Relaxed structures: KScSeTe

One point defect at a time was put into KScSeTe: K vacancy; Se vacancy. The perfect cell has 28 atoms. Its lattice was held, and the atoms relaxed.

KScSeTe (R3m), relaxed in r2SCAN (VASP):
{"group": "R3m", "cell": {"a": 4.146, "c": 23.605}, "sites": [["K", "3a", 0, 0, 0.0001], ["Sc", "3a", 0, 0, 0.4884], ["Se", "3a", 0, 0, 0.7621], ["Te", "3a", 0, 0, 0.2272]]}

A neutral K vacancy in KScSeTe (R3m), 28-atom cell, relaxed in r2SCAN (VASP):
{"group": "R3", "cell": {"a": 10.97, "c": 23.605}, "sites": [["K", "9b", 0.0559, 0.2491, 0.667], ["K", "9b", 0.1395, 0.7221, 0.0003], ["Sc", "3a", 0, 0, 0.4872], ["Sc", "9b", 0.0445, 0.2365, 0.1543], ["Sc", "9b", 0.1413, 0.7122, 0.487], ["Se", "3a", 0, 0, 0.7606], ["Se", "9b", 0.0486, 0.238, 0.4287], ["Se", "9b", 0.143, 0.7128, 0.764], ["Te", "3a", 0, 0, 0.2291], ["Te", "9b", 0.0456, 0.233, 0.8937], ["Te", "9b", 0.145, 0.7162, 0.2277]]}

A neutral K vacancy in KScSeTe (R3m), 28-atom cell, relaxed in PBEsol (VASP):
{"group": "R3", "cell": {"a": 10.806, "c": 23.456}, "sites": [["K", "9b", 0.0561, 0.2492, 0.6669], ["K", "9b", 0.1397, 0.7223, 0.0002], ["Sc", "3a", 0, 0, 0.487], ["Sc", "9b", 0.0443, 0.2367, 0.1543], ["Sc", "9b", 0.141, 0.712, 0.4868], ["Se", "3a", 0, 0, 0.7606], ["Se", "9b", 0.0486, 0.238, 0.4287], ["Se", "9b", 0.1434, 0.7122, 0.7639], ["Te", "3a", 0, 0, 0.2293], ["Te", "9b", 0.0452, 0.232, 0.894], ["Te", "9b", 0.1451, 0.7162, 0.2278]]}

A neutral Se vacancy in KScSeTe (R3m), 28-atom cell, spin-polarized, relaxed in r2SCAN (VASP):
{"group": "R3", "cell": {"a": 10.97, "c": 23.605}, "sites": [["K", "3a", 0, 0, 0.9997], ["K", "9b", 0.053, 0.245, 0.6673], ["K", "9b", 0.1465, 0.718, 0.999], ["Sc", "3a", 0, 0, 0.4875], ["Sc", "9b", 0.0432, 0.2366, 0.1548], ["Sc", "9b", 0.1243, 0.7189, 0.4922], ["Se", "9b", 0.0504, 0.2393, 0.4276], ["Se", "9b", 0.1402, 0.7112, 0.7612], ["Te", "3a", 0, 0, 0.2268], ["Te", "9b", 0.0464, 0.2322, 0.8906], ["Te", "9b", 0.1522, 0.7226, 0.2302]]}

A neutral Se vacancy in KScSeTe (R3m), 28-atom cell, spin-polarized, relaxed in PBEsol (VASP):
{"group": "R3", "cell": {"a": 10.806, "c": 23.456}, "sites": [["K", "3a", 0, 0, 0.9998], ["K", "9b", 0.0534, 0.2445, 0.6675], ["K", "9b", 0.1462, 0.7178, 0.9989], ["Sc", "3a", 0, 0, 0.4869], ["Sc", "9b", 0.0427, 0.2363, 0.1545], ["Sc", "9b", 0.1233, 0.7189, 0.4922], ["Se", "9b", 0.0505, 0.2395, 0.4275], ["Se", "9b", 0.1403, 0.711, 0.7612], ["Te", "3a", 0, 0, 0.227], ["Te", "9b", 0.0462, 0.2318, 0.8909], ["Te", "9b", 0.1536, 0.7235, 0.2303]]}
